Crystal record: Ni4Cd3Ge3 (P2/m)

The starting structure is that of Ni2In3 (P-3m1), with In replaced by equal parts of Cd and Ge in one ordered arrangement.

PBEsol: plane-wave DFT (VASP), gave the structure
PET-OMat-S: machine-learned potential, relaxed for itself

Computing times, on virtual CPUs of a shared server
Method | k-points | One run
PBEsol (VASP) | 6×8×4 | 2.9 min on 4 CPUs
r2SCAN (VASP) | 6×8×4 | 3.9 min on 8 CPUs
PET-OMat-S | n/a | under 1 s on 1 CPU
One run is the wall time to compute the 10-atom cell from scratch, at fixed geometry with those k-points, plus any analysis of its bands, orbitals and charges, which differs between methods.

The density of states is a broadened average over interpolated bands, and can be 20% or more from the value at the Fermi level itself. The properties listed below are for a state with no moment on Ni.

The crystal is monoclinic (P2/m). Its primitive cell in POSCAR format:
Ni4Cd3Ge3
1.0
5.0969 0 0.0046
0 4.0391 0
0.0064 0 7.4496
Ni Ge Cd
4 3 3
Direct
0.159 0.5 0.7861
0.8564 0 0.6393
0.1436 0 0.3607
0.841 0.5 0.2139
0.3649 0 0.6631
0.6351 0 0.3369
0 0.5 0.5
0.6561 0.5 0.8458
0 0 0
0.3439 0.5 0.1542

Property | Method and value
Formation energy (eV/atom) | PBEsol gives −0.168, PET-OMat-S gives −0.119
Volume per atom (Å³) | PBEsol gives 15.34, PET-OMat-S gives 16.08
Bulk modulus (GPa) | PET-OMat-S gives 100
Density of states at E_F (states/eV per atom) | PBEsol gives 0.35
Shear modulus (GPa) | PET-OMat-S gives 40
Highest phonon at Γ (cm⁻¹) | PET-OMat-S gives 289

It has no band gap in PBEsol, and the states at the Fermi level are mainly Ni d. Local-orbital PBEsol in the program SIESTA disagrees on the bulk modulus, giving 136 GPa.

At 0 K, local-orbital PBEsol in the program SIESTA finds no imaginary vibration at the zone centre.